Relaxed structures: Mg2Si

In Mg2Si, every Si atom was replaced by Ge or Sn. Each began in the structure of Mg2Si, and the atoms and the lattice relaxed within its symmetry.

Mg2Si (Fm-3m), relaxed in MS2 (GPAW):
{"group": "Fm-3m", "cell": {"a": 6.32}, "sites": [["Mg", "8c", 0.25, 0.25, 0.25], ["Si", "4a", 0, 0, 0]]}

Mg2Sn (Fm-3m), relaxed in r2SCAN (VASP):
{"group": "Fm-3m", "cell": {"a": 6.75}, "sites": [["Mg", "8c", 0.25, 0.25, 0.25], ["Sn", "4a", 0, 0, 0]]}

Mg2Sn (Fm-3m), relaxed in MS2 (GPAW):
{"group": "Fm-3m", "cell": {"a": 6.756}, "sites": [["Mg", "8c", 0.25, 0.25, 0.25], ["Sn", "4a", 0, 0, 0]]}

Mg2Ge (Fm-3m), held on the lattice of Mg2Si, relaxed in r2SCAN (VASP):
{"group": "Fm-3m", "cell": {"a": 6.328}, "sites": [["Ge", "4a", 0, 0, 0], ["Mg", "8c", 0.25, 0.25, 0.25]]}

Mg2Ge (Fm-3m), held on the lattice of Mg2Si, relaxed in LDA (GPAW):
{"group": "Fm-3m", "cell": {"a": 6.256}, "sites": [["Ge", "4a", 0, 0, 0], ["Mg", "8c", 0.25, 0.25, 0.25]]}

Mg2Ge (Fm-3m), held on the lattice of Mg2Si, relaxed in MS2 (GPAW):
{"group": "Fm-3m", "cell": {"a": 6.32}, "sites": [["Ge", "4a", 0, 0, 0], ["Mg", "8c", 0.25, 0.25, 0.25]]}
